Computed properties of C8H8O2Te2 (P-1)

This crystal was built from C8H8O2S2 (P-1) by replacing S by Te.

Method
Structure relaxed by HSE06+D3 in the program VASP. Also run on that structure: r2SCAN (our DFT code) and mTASK (VASP). Relaxed separately: r2SCAN+D3(BJ) (our DFT code).

Computing times, on virtual CPUs of a shared AMD EPYC server
Method | k-points | One run
HSE06+D3 (VASP) | 4×3×2 | not given
r2SCAN+D3(BJ) (our DFT code) | 9×6×4 | 2.5 min on 1 CPU
r2SCAN (our DFT code) | 9×6×4 | 84 s on 1 CPU
mTASK (VASP) | 9×6×4 | not given
One run is the wall time to compute the 20-atom cell from scratch, at fixed geometry with those k-points, plus any analysis of its bands, orbitals and charges, which differs between methods. Semilocal runs correct the energies, forces and stresses of HSE06+D3 (VASP) for a coarse k-mesh, and a single run's time leaves them out.

Spin-orbit coupling is left out of the properties listed below, though the crystal holds Te. The formation energy's elemental references include diamond-cubic C. HSE06+D3 (VASP): In tests on layered crystals, this functional mostly had a layer's own lattice within 1%, but put the layers 2 to 3% too far apart. mTASK is a more strongly nonlocal form of the meta-GGA TASK, made for the gaps of low-dimensional materials. The HSE06+D3 k-mesh is coarse, which can put its gap about 0.05 eV off.

Properties
Property | Method and value
Band gap (eV) | HSE06+D3 gives 1.18, r2SCAN+D3(BJ) gives 0.28, r2SCAN gives 0.74, mTASK gives 1.01
Formation energy (eV/atom) | r2SCAN+D3(BJ) gives −0.108
Volume per atom (Å³) | HSE06+D3 gives 12.38, r2SCAN+D3(BJ) gives 11.53

Structure
Triclinic, P-1 (No. 2), with a = 4.084 Å, b = 5.926 Å, c = 10.495 Å, α = 95.6°, β = 98.4°, γ = 97.0°
H 2i (0.739, 0.344, 0.4028), 2i (0.723, 0.360, 0.1676), 2i (0.366, 0.360, 0.0467), 2i (0.352, 0.457, 0.2122)
C 2i (0.415, 0.022, 0.3663), 2i (0.628, 0.194, 0.4400), 2i (0.725, 0.182, 0.5774), 2i (0.451, 0.338, 0.1474)
O 2i (0.079, 0.666, 0.3521)
Te 2i (0.251, 0.999, 0.1692)